Relaxed structures: ZrTaC2

Biaxial strain was applied to ZrTaC2 in the (010) plane. Positive strain is tensile. Indices refer to the conventional cell of the ordered crystal (Pmm2). The atoms and the rest of the lattice relaxed, so that the only stress is the imposed one.

ZrTaC2 (Pmm2), -1% biaxial strain in the (010) plane, relaxed in PBE (VASP):
{"group": "Pmm2", "cell": {"a": 2.866, "b": 3.168, "c": 5.461}, "sites": [["C", "1c", 0.5, 0, 0.3452], ["C", "1d", 0.5, 0.5, 0.8877], ["Ta", "1a", 0, 0, 0.0356], ["Zr", "1b", 0, 0.5, 0.5285]]}

ZrTaC2 (Pmm2), -0.5% biaxial strain in the (010) plane, relaxed in PBE (VASP):
{"group": "Pmm2", "cell": {"a": 2.881, "b": 3.159, "c": 5.489}, "sites": [["C", "1c", 0.5, 0, 0.3447], ["C", "1d", 0.5, 0.5, 0.8878], ["Ta", "1a", 0, 0, 0.0359], ["Zr", "1b", 0, 0.5, 0.5285]]}

ZrTaC2 (Pmm2), +0.5% biaxial strain in the (010) plane, relaxed in PBE (VASP):
{"group": "Pmm2", "cell": {"a": 2.909, "b": 3.142, "c": 5.544}, "sites": [["C", "1c", 0.5, 0, 0.3439], ["C", "1d", 0.5, 0.5, 0.8883], ["Ta", "1a", 0, 0, 0.0365], ["Zr", "1b", 0, 0.5, 0.5283]]}

ZrTaC2 (Pmm2), +1% biaxial strain in the (010) plane, relaxed in PBE (VASP):
{"group": "Pmm2", "cell": {"a": 2.924, "b": 3.134, "c": 5.571}, "sites": [["C", "1c", 0.5, 0, 0.3435], ["C", "1d", 0.5, 0.5, 0.8887], ["Ta", "1a", 0, 0, 0.0368], ["Zr", "1b", 0, 0.5, 0.5281]]}

ZrTaC2 (Pmm2), +1% biaxial strain in the (010) plane, other dimensions held, relaxed in PBE (VASP):
{"group": "Pmm2", "cell": {"a": 2.924, "b": 3.15, "c": 5.571}, "sites": [["C", "1c", 0.5, 0, 0.3435], ["C", "1d", 0.5, 0.5, 0.8888], ["Ta", "1a", 0, 0, 0.0368], ["Zr", "1b", 0, 0.5, 0.5279]]}
